Relaxed structures: Y2GaAlN4

The Ga and Y atoms of Y2GaAlN4 were arranged in different patterns on the sites that they share. All patterns used one cell of 16 atoms with 6 of these sites, and the atoms and the lattice relaxed.

Y2GaAlN4 (Cmmm), relaxed in PBEsol (Quantum ESPRESSO):
{"group": "Cmmm", "cell": {"a": 6.586, "b": 9.29, "c": 3.228}, "sites": [["Al", "2a", 0, 0, 0], ["Ga", "2b", 0, 0.5, 0], ["N", "4h", 0.2118, 0.5, 0.5], ["N", "4i", 0, 0.2046, 0], ["Y", "4f", 0.25, 0.25, 0.5]]}

Y2GaAlN4 (Cmmm), relaxed in LDA (CP2K):
{"group": "Cmmm", "cell": {"a": 6.531, "b": 9.214, "c": 3.204}, "sites": [["Al", "2a", 0, 0, 0], ["Ga", "2b", 0, 0.5, 0], ["N", "4h", 0.2126, 0.5, 0.5], ["N", "4i", 0, 0.2043, 0], ["Y", "4f", 0.25, 0.25, 0.5]]}

Y2GaAlN4 (Imma), Imma order with 62% unlike pairs, unstable to distortion according to a learned potential, relaxed in PBEsol (Quantum ESPRESSO):
{"group": "Imma", "cell": {"a": 6.507, "b": 9.047, "c": 6.439}, "sites": [["Al", "4d", 0.25, 0.25, 0.75], ["Ga", "4b", 0, 0, 0.5], ["N", "4e", 0, 0.25, 0.5306], ["N", "4e", 0, 0.25, 0.9939], ["N", "8g", 0.25, 0.0169, 0.75], ["Y", "4a", 0, 0, 0], ["Y", "4c", 0.25, 0.25, 0.25]]}

Y2GaAlN4 (Imma), Imma order with 62% unlike pairs, unstable to distortion according to a learned potential, relaxed in LDA (CP2K):
{"group": "Imma", "cell": {"a": 6.457, "b": 8.978, "c": 6.39}, "sites": [["Al", "4d", 0.25, 0.25, 0.75], ["Ga", "4a", 0, 0, 0], ["N", "4e", 0, 0.25, 0.5063], ["N", "4e", 0, 0.25, 0.9696], ["N", "8g", 0.25, 0.0169, 0.75], ["Y", "4b", 0, 0, 0.5], ["Y", "4c", 0.25, 0.25, 0.25]]}

Y2GaAlN4 (Imma), Imma order with 46% unlike pairs, relaxed in PBEsol (Quantum ESPRESSO):
{"group": "Imma", "cell": {"a": 6.359, "b": 6.415, "c": 9.062}, "sites": [["Al", "4c", 0.25, 0.25, 0.25], ["Ga", "4b", 0, 0, 0.5], ["N", "8h", 0, 0.0218, 0.2562], ["N", "8i", 0.2345, 0.25, 0.4884], ["Y", "4a", 0, 0, 0], ["Y", "4d", 0.25, 0.25, 0.75]]}

Y2GaAlN4 (Imma), Imma order with 46% unlike pairs, relaxed in LDA (CP2K):
{"group": "Imma", "cell": {"a": 6.308, "b": 6.37, "c": 8.995}, "sites": [["Al", "4c", 0.25, 0.25, 0.25], ["Ga", "4b", 0, 0, 0.5], ["N", "8h", 0, 0.0219, 0.256], ["N", "8i", 0.2348, 0.25, 0.4883], ["Y", "4a", 0, 0, 0], ["Y", "4d", 0.25, 0.25, 0.75]]}
